Ti4Ge3O (Cmmm)

Ti4Ge3O was built from Ti4C3O (Cmmm) by replacing C by Ge.

How was it computed?
Structure relaxed by r2SCAN in our DFT code. Relaxed separately: the hybrid HSE06 (our DFT code), PBEsol (VASP) and the machine-learned potential MACE-MPA-0.

Computing times, on virtual CPUs of a shared AMD EPYC server
Method | k-points | One run
r2SCAN (our DFT code) | 7×7×12 | 82 s on 1 CPU
r2SCAN (VASP) | 7×7×12 | not given
PBEsol (VASP) | 7×7×12 | not given
MGGAC (VASP) | 7×7×12 | not given
r2SCAN (our DFT code, second run) | 7×7×12 | 46 s on 1 CPU
HSE12s (our DFT code) | 6×6×10 | 72 s on 6 CPUs
HSE06 (our DFT code) | 6×6×10 | 50 s on 6 CPUs
MACE-MPA-0 | n/a | under 1 s on 1 CPU
PBEsol+DMFT (w2dynamics) | 10×6×6 | not given
One run is the wall time to compute the 8-atom cell from scratch, at fixed geometry with those k-points, plus any analysis of its bands, orbitals and charges, which differs between methods. DMFT's k-points and times are for primitive cells, which can have fewer atoms, and one run covers its bands and all the iterations of its loop.

A machine-learned potential finds that this structure, once disturbed, distorts and gains at least 46 meV per atom. HSE06 tends to make a metal's bands too wide and its moments too large, so a GGA is often nearer to measurement. The density of states is a broadened average over interpolated bands, and can be 20% or more from the value at the Fermi level itself.

Where are the atoms?
The crystal is orthorhombic (Cmmm). Its primitive cell in extended XYZ format, in Å:
8
Lattice="3.6931 -5.1922 0 3.6931 5.1922 0 0 0 3.2366" pbc="T T T"
Ge 3.693 0 1.618
Ge 1.847 2.596 0
Ge 1.847 -2.596 0
O 0 0 1.618
Ti 1.579 0 0
Ti 5.807 0 0
Ti 3.693 -3.119 1.618
Ti 3.693 3.119 1.618

What is known of its stability?
At 0 K, HSE06 finds it unstable, with imaginary vibration at the zone centre (down to 58i cm⁻¹).

What does the calculation predict?
Property | Method and value
Formation energy (eV/atom) | r2SCAN gives −0.846, HSE06 gives −0.780, PBEsol gives −0.879, MACE-MPA-0 gives −0.864
Volume per atom (Å³) | r2SCAN gives 15.52, HSE06 gives 15.44, PBEsol gives 15.20, MACE-MPA-0 gives 15.54
Bulk modulus (GPa) | HSE06 gives 126, MACE-MPA-0 gives 109
Density of states at E_F (states/eV per atom) | r2SCAN gives 0.66, HSE06 gives 0.46, PBEsol gives 0.64
Highest phonon at Γ (cm⁻¹) | HSE06 gives 512, MACE-MPA-0 gives 485

It has no band gap in r2SCAN, and the states at the Fermi level are mainly Ti d. It has none in HSE12s or HSE06 either. Dynamical mean-field theory (PBEsol+DMFT in w2dynamics; U = 4.6 eV and J = 0.57 eV on Ti d; a static U of 8 eV on O p) describes the paramagnet at 600 K. Such results depend on U and J, and some true Mott insulators stay metals. The paramagnet is a Fermi liquid. It has a mass enhancement of 1.2 and no large unscreened d moment.